CrMoC2 (Pmm2)

CrMoC2 was modelled from WMoC2 (Pmm2) by replacing W by Cr.

VASP relaxed the cell in PBEsol, with PBE PAW potentials (C, Cr_pv, Mo_sv), a 520 eV cutoff, Gaussian smearing of 0.1 eV. A copy was also relaxed with the machine-learned potential SevenNet-l3i5.

Computing times, on virtual CPUs of a shared server
Method | k-points | One run
PBEsol (VASP) | 12×12×7 | not given
r2SCAN (GPAW) | 12×12×7 | 6.6 min on 2 CPUs
SevenNet-l3i5 | n/a | under 1 s on 1 CPU
One run is the wall time to compute the 4-atom cell from scratch, at fixed geometry with those k-points, plus any analysis of its bands, orbitals and charges, which differs between methods.

The density of states is a broadened average over interpolated bands, and can be 20% or more from the value at the Fermi level itself. The properties listed below are for a state with no moment on Cr. The formation energy's elemental references include diamond-cubic C. The Fermi velocity is from interpolated bands, which at times puts it 10 to 20% too low.

{"space_group": "Pmm2 (No. 25)", "abc_angstrom": [2.721, 2.799, 4.814], "angles": [90, 90, 90], "sites": [["C", "1a", 0, 0, 0.015], ["C", "1b", 0, 0.5, 0.4854], ["Mo", "1d", 0.5, 0.5, 0.833], ["Cr", "1c", 0.5, 0, 0.3333]]}

Property | Method and value
Formation energy (eV/atom) | PBEsol gives −0.108, SevenNet-l3i5 gives −0.016
Volume per atom (Å³) | PBEsol gives 9.16, SevenNet-l3i5 gives 9.48
Bulk modulus (GPa) | SevenNet-l3i5 gives 401
Density of states at E_F (states/eV per atom) | PBEsol gives 0.28
Mean Fermi velocity (10⁵ m/s) | PBEsol gives 4.0

It has no band gap in PBEsol, and the states at the Fermi level are mainly Cr d and Mo d.

At 0 K, SevenNet-l3i5 finds no imaginary vibration in a supercell of 32 atoms.